Relaxed structures: Sc4CoCu3

In Sc4CoCu3, every Sc atom was replaced by Ti or Hf. Each began in the structure of Sc4CoCu3, and the atoms and the lattice relaxed within its symmetry.

Sc4CoCu3 (Pmm2), relaxed in r2SCAN (VASP):
{"group": "Pmm2", "cell": {"a": 3.305, "b": 4.264, "c": 9.73}, "sites": [["Co", "1a", 0, 0, 0.7247], ["Cu", "1b", 0, 0.5, 0.568], ["Cu", "1c", 0.5, 0, 0.218], ["Cu", "1d", 0.5, 0.5, 0.0694], ["Sc", "1a", 0, 0, 0.9885], ["Sc", "1b", 0, 0.5, 0.2889], ["Sc", "1c", 0.5, 0, 0.5145], ["Sc", "1d", 0.5, 0.5, 0.7824]]}

Ti4CoCu3 (Pmm2), spin-polarized, unstable to distortion according to a learned potential, relaxed in PBEsol (VASP):
{"group": "Pmm2", "cell": {"a": 2.754, "b": 4.136, "c": 9.625}, "sites": [["Co", "1a", 0, 0, 0.7307], ["Cu", "1b", 0, 0.5, 0.5672], ["Cu", "1c", 0.5, 0, 0.2186], ["Cu", "1d", 0.5, 0.5, 0.0664], ["Ti", "1a", 0, 0, 0.9759], ["Ti", "1b", 0, 0.5, 0.3], ["Ti", "1c", 0.5, 0, 0.5049], ["Ti", "1d", 0.5, 0.5, 0.7906]]}

Hf4CoCu3 (Pmm2), relaxed in PBEsol (VASP):
{"group": "Pmm2", "cell": {"a": 3.192, "b": 4.104, "c": 9.877}, "sites": [["Co", "1a", 0, 0, 0.7275], ["Cu", "1b", 0, 0.5, 0.567], ["Cu", "1c", 0.5, 0, 0.2193], ["Cu", "1d", 0.5, 0.5, 0.0669], ["Hf", "1a", 0, 0, 0.9868], ["Hf", "1b", 0, 0.5, 0.2944], ["Hf", "1c", 0.5, 0, 0.5071], ["Hf", "1d", 0.5, 0.5, 0.7854]]}

Ti4CoCu3 (Pmm2), held on the lattice of Sc4CoCu3, relaxed in r2SCAN (VASP):
{"group": "Pmm2", "cell": {"a": 3.305, "b": 4.264, "c": 9.726}, "sites": [["Co", "1a", 0, 0, 0.7217], ["Cu", "1b", 0, 0.5, 0.5689], ["Cu", "1c", 0.5, 0, 0.2188], ["Cu", "1d", 0.5, 0.5, 0.0639], ["Ti", "1a", 0, 0, 0.9766], ["Ti", "1b", 0, 0.5, 0.2881], ["Ti", "1c", 0.5, 0, 0.5322], ["Ti", "1d", 0.5, 0.5, 0.7843]]}

Ti4CoCu3 (Pmm2), held on the lattice of Sc4CoCu3, relaxed in PBEsol (VASP):
{"group": "Pmm2", "cell": {"a": 3.282, "b": 4.217, "c": 9.629}, "sites": [["Co", "1a", 0, 0, 0.7205], ["Cu", "1b", 0, 0.5, 0.5699], ["Cu", "1c", 0.5, 0, 0.2193], ["Cu", "1d", 0.5, 0.5, 0.0645], ["Ti", "1a", 0, 0, 0.9763], ["Ti", "1b", 0, 0.5, 0.2891], ["Ti", "1c", 0.5, 0, 0.53], ["Ti", "1d", 0.5, 0.5, 0.7849]]}
